Relaxed structures: WTaCSi

In WTaCSi, every W atom was replaced by V, Nb or Mo. Each began in the structure of WTaCSi, and the atoms and the lattice relaxed within its symmetry.

WTaCSi (R3m), unstable to distortion according to a learned potential, relaxed in LDA (VASP):
{"group": "R3m", "cell": {"a": 3.065, "c": 19.46}, "sites": [["C", "3a", 0, 0, 0.2474], ["Si", "3a", 0, 0, 0.7527], ["Ta", "3a", 0, 0, 0.9766], ["W", "3a", 0, 0, 0.5232]]}

VTaCSi (R3m), unstable to distortion according to a learned potential, relaxed in r2SCAN (VASP):
{"group": "R3m", "cell": {"a": 3.02, "c": 19.483}, "sites": [["C", "3a", 0, 0, 0.2438], ["Si", "3a", 0, 0, 0.7543], ["Ta", "3a", 0, 0, 0.9768], ["V", "3a", 0, 0, 0.5251]]}

VTaCSi (R3m), unstable to distortion according to a learned potential, relaxed in LDA (VASP):
{"group": "R3m", "cell": {"a": 2.994, "c": 19.212}, "sites": [["C", "3a", 0, 0, 0.7563], ["Si", "3a", 0, 0, 0.2451], ["Ta", "3a", 0, 0, 0.0233], ["V", "3a", 0, 0, 0.4753]]}

NbTaCSi (R3m), unstable to distortion according to a learned potential, relaxed in r2SCAN (VASP):
{"group": "R3m", "cell": {"a": 3.169, "c": 19.487}, "sites": [["C", "3a", 0, 0, 0.7491], ["Nb", "3a", 0, 0, 0.4775], ["Si", "3a", 0, 0, 0.2507], ["Ta", "3a", 0, 0, 0.0227]]}

NbTaCSi (R3m), unstable to distortion according to a learned potential, relaxed in LDA (VASP):
{"group": "R3m", "cell": {"a": 3.129, "c": 19.486}, "sites": [["C", "3a", 0, 0, 0.7489], ["Nb", "3a", 0, 0, 0.4777], ["Si", "3a", 0, 0, 0.2508], ["Ta", "3a", 0, 0, 0.0226]]}

NbTaCSi (R3m), unstable to distortion according to a learned potential, relaxed in PBEsol (CP2K):
{"group": "R3m", "cell": {"a": 3.125, "c": 19.716}, "sites": [["C", "3a", 0, 0, 0.7491], ["Nb", "3a", 0, 0, 0.4771], ["Si", "3a", 0, 0, 0.2506], ["Ta", "3a", 0, 0, 0.0231]]}

MoTaCSi (R3m), unstable to distortion according to a learned potential, relaxed in PBE (Quantum ESPRESSO):
{"group": "R3m", "cell": {"a": 3.104, "c": 19.596}, "sites": [["C", "3a", 0, 0, 0.2472], ["Mo", "3a", 0, 0, 0.5239], ["Si", "3a", 0, 0, 0.7523], ["Ta", "3a", 0, 0, 0.9765]]}

MoTaCSi (R3m), unstable to distortion according to a learned potential, relaxed in LDA (VASP):
{"group": "R3m", "cell": {"a": 3.062, "c": 19.421}, "sites": [["C", "3a", 0, 0, 0.7529], ["Mo", "3a", 0, 0, 0.4762], ["Si", "3a", 0, 0, 0.2476], ["Ta", "3a", 0, 0, 0.0233]]}
